Crystal record: Ga4C (Pm-3m)

This crystal was modelled from Fe4N (P-43m) by replacing Fe by Ga, then replacing N by P, then replacing P by C, then relaxing it anew from a structure of space group Pm-3m.

Method
r2SCAN: meta-GGA DFT (VASP), gave the structure
LDA: plane-wave DFT (Quantum ESPRESSO), relaxed for itself
MACE-MPA-0: machine-learned potential, relaxed for itself

Computing times, on virtual CPUs of a shared server
Method | k-points | One run
r2SCAN (VASP) | 9×9×9 | not given
r2SCAN (GPAW) | 9×9×9 | 74 s on 2 CPUs
LDA (Quantum ESPRESSO) | 9×9×9 | not given
MS2 (GPAW) | 9×9×9 | 51 s on 2 CPUs
MACE-MPA-0 | n/a | under 1 s on 1 CPU
One run is the wall time to compute the 5-atom cell from scratch, at fixed geometry with those k-points, plus any analysis of its bands, orbitals and charges, which differs between methods.

A machine-learned potential finds that this structure, once disturbed, distorts and gains at least 295 meV per atom. The density of states is a broadened average over interpolated bands, and can be 20% or more from the value at the Fermi level itself. The formation energy's elemental references include diamond-cubic C.

Properties
Property | Method and value
Formation energy (eV/atom) | r2SCAN gives 0.740, LDA gives 0.691, MACE-MPA-0 gives 0.585
Volume per atom (Å³) | r2SCAN gives 15.96, LDA gives 15.22, MACE-MPA-0 gives 15.87
Density of states at E_F (states/eV per atom) | r2SCAN gives 0.42, LDA gives 0.43
Highest phonon at Γ (cm⁻¹) | MACE-MPA-0 gives 342

It has no band gap in r2SCAN, and the states at the Fermi level are mainly Ga p and Ga s. PBEsol+D3(BJ) in the program GPAW disagrees on the highest TO phonon at Γ, giving 460 cm⁻¹.

Stability
At 0 K, PBEsol+D3(BJ) in the program GPAW finds it unstable, with imaginary vibration at the zone centre (down to 70i cm⁻¹). In r2SCAN another structure, of space group R-3m, lies 301 meV/atom lower.

Structure
The crystal is cubic (Pm-3m). Its primitive cell in POSCAR format:
Ga4C
1.0
4.3052 0 0
0 4.3052 0
0 0 4.3052
C Ga
1 4
Direct
0.5 0.5 0.5
0 0.5 0.5
0.5 0.5 0
0.5 0 0.5
0 0 0